Relaxed structures: W2Mo2SSe7

One point defect at a time was put into W2Mo2SSe7: Se vacancy (site 1 of 7); Mo vacancy (next to 6 Se). The perfect cell has 36 atoms. Its lattice was held, and the atoms relaxed.

W2Mo2SSe7 (P3m1), relaxed in r2SCAN+D3(BJ) (VASP):
{"group": "P3m1", "cell": {"a": 3.284, "c": 25.9}, "sites": [["Mo", "1b", "1/3", "2/3", 0.1291], ["Mo", "1c", "2/3", "1/3", 0.8768], ["S", "1c", "2/3", "1/3", 0.1872], ["Se", "1b", "1/3", "2/3", 0.3072], ["Se", "1b", "1/3", "2/3", 0.4363], ["Se", "1b", "1/3", "2/3", 0.8125], ["Se", "1b", "1/3", "2/3", 0.941], ["Se", "1c", "2/3", "1/3", 0.0644], ["Se", "1c", "2/3", "1/3", 0.5601], ["Se", "1c", "2/3", "1/3", 0.6891], ["W", "1b", "1/3", "2/3", 0.6246], ["W", "1c", "2/3", "1/3", 0.3718]]}

W2Mo2SSe7 (P3m1), relaxed in rev-vdW-DF2 (VASP):
{"group": "P3m1", "cell": {"a": 3.285, "c": 25.935}, "sites": [["Mo", "1b", "1/3", "2/3", 0.8709], ["Mo", "1c", "2/3", "1/3", 0.1231], ["S", "1c", "2/3", "1/3", 0.8123], ["Se", "1b", "1/3", "2/3", 0.0583], ["Se", "1b", "1/3", "2/3", 0.1881], ["Se", "1b", "1/3", "2/3", 0.563], ["Se", "1b", "1/3", "2/3", 0.6936], ["Se", "1c", "2/3", "1/3", 0.3101], ["Se", "1c", "2/3", "1/3", 0.4408], ["Se", "1c", "2/3", "1/3", 0.9362], ["W", "1b", "1/3", "2/3", 0.3754], ["W", "1c", "2/3", "1/3", 0.6283]]}

A neutral Se vacancy (site 1 of 7) in W2Mo2SSe7 (P3m1), 36-atom cell, relaxed in r2SCAN+D3(BJ) (VASP):
{"group": "P31m", "cell": {"a": 5.688, "c": 25.9}, "sites": [["Mo", "1a", 0, 0, 0.1233], ["Mo", "2b", "1/3", "2/3", 0.1233], ["Mo", "3c", 0, 0.3333, 0.8705], ["S", "1a", 0, 0, 0.8124], ["S", "2b", "1/3", "2/3", 0.8124], ["Se", "1a", 0, 0, 0.31], ["Se", "1a", 0, 0, 0.9352], ["Se", "2b", "1/3", "2/3", 0.3133], ["Se", "2b", "1/3", "2/3", 0.4404], ["Se", "2b", "1/3", "2/3", 0.9352], ["Se", "3c", 0, 0.3327, 0.5631], ["Se", "3c", 0, 0.3333, 0.059], ["Se", "3c", 0, 0.3335, 0.1875], ["Se", "3c", 0, 0.3335, 0.6922], ["W", "1a", 0, 0, 0.6278], ["W", "2b", "1/3", "2/3", 0.6276], ["W", "3c", 0, 0.3177, 0.3764]]}

A neutral Se vacancy (site 1 of 7) in W2Mo2SSe7 (P3m1), 36-atom cell, relaxed in rev-vdW-DF2 (VASP):
{"group": "P31m", "cell": {"a": 5.691, "c": 25.935}, "sites": [["Mo", "1a", 0, 0, 0.1232], ["Mo", "2b", "1/3", "2/3", 0.1231], ["Mo", "3c", 0, 0.3333, 0.8705], ["S", "1a", 0, 0, 0.812], ["S", "2b", "1/3", "2/3", 0.812], ["Se", "1a", 0, 0, 0.3089], ["Se", "1a", 0, 0, 0.9359], ["Se", "2b", "1/3", "2/3", 0.3127], ["Se", "2b", "1/3", "2/3", 0.4411], ["Se", "2b", "1/3", "2/3", 0.9359], ["Se", "3c", 0, 0.3327, 0.5625], ["Se", "3c", 0, 0.3333, 0.0582], ["Se", "3c", 0, 0.3335, 0.1881], ["Se", "3c", 0, 0.3335, 0.6931], ["W", "1a", 0, 0, 0.6279], ["W", "2b", "1/3", "2/3", 0.6277], ["W", "3c", 0, 0.3174, 0.3764]]}

A neutral Mo vacancy (next to 6 Se) in W2Mo2SSe7 (P3m1), 36-atom cell, spin-polarized, relaxed in r2SCAN+D3(BJ) (VASP):
{"group": "P31m", "cell": {"a": 5.688, "c": 25.9}, "sites": [["Mo", "2b", "1/3", "2/3", 0.1236], ["Mo", "3c", 0, 0.3336, 0.8704], ["S", "1a", 0, 0, 0.8125], ["S", "2b", "1/3", "2/3", 0.8125], ["Se", "1a", 0, 0, 0.3108], ["Se", "1a", 0, 0, 0.4397], ["Se", "1a", 0, 0, 0.9353], ["Se", "2b", "1/3", "2/3", 0.3107], ["Se", "2b", "1/3", "2/3", 0.4398], ["Se", "2b", "1/3", "2/3", 0.9353], ["Se", "3c", 0, 0.3333, 0.5642], ["Se", "3c", 0, 0.3333, 0.6932], ["Se", "3c", 0, 0.3355, 0.187], ["Se", "3c", 0, 0.3356, 0.0596], ["W", "1a", 0, 0, 0.6287], ["W", "2b", "1/3", "2/3", 0.6287], ["W", "3c", 0, 0.3337, 0.3752]]}

A neutral Mo vacancy (next to 6 Se) in W2Mo2SSe7 (P3m1), 36-atom cell, spin-polarized, relaxed in rev-vdW-DF2 (VASP):
{"group": "P31m", "cell": {"a": 5.691, "c": 25.935}, "sites": [["Mo", "2b", "1/3", "2/3", 0.1235], ["Mo", "3c", 0, 0.3338, 0.8706], ["S", "1a", 0, 0, 0.8123], ["S", "2b", "1/3", "2/3", 0.8122], ["Se", "1a", 0, 0, 0.3098], ["Se", "1a", 0, 0, 0.4402], ["Se", "1a", 0, 0, 0.936], ["Se", "2b", "1/3", "2/3", 0.3096], ["Se", "2b", "1/3", "2/3", 0.4404], ["Se", "2b", "1/3", "2/3", 0.9362], ["Se", "3c", 0, 0.3307, 0.1873], ["Se", "3c", 0, 0.331, 0.059], ["Se", "3c", 0, 0.3333, 0.5635], ["Se", "3c", 0, "1/3", 0.6941], ["W", "1a", 0, 0, 0.6289], ["W", "2b", "1/3", "2/3", 0.6289], ["W", "3c", 0, 0.3339, 0.375]]}
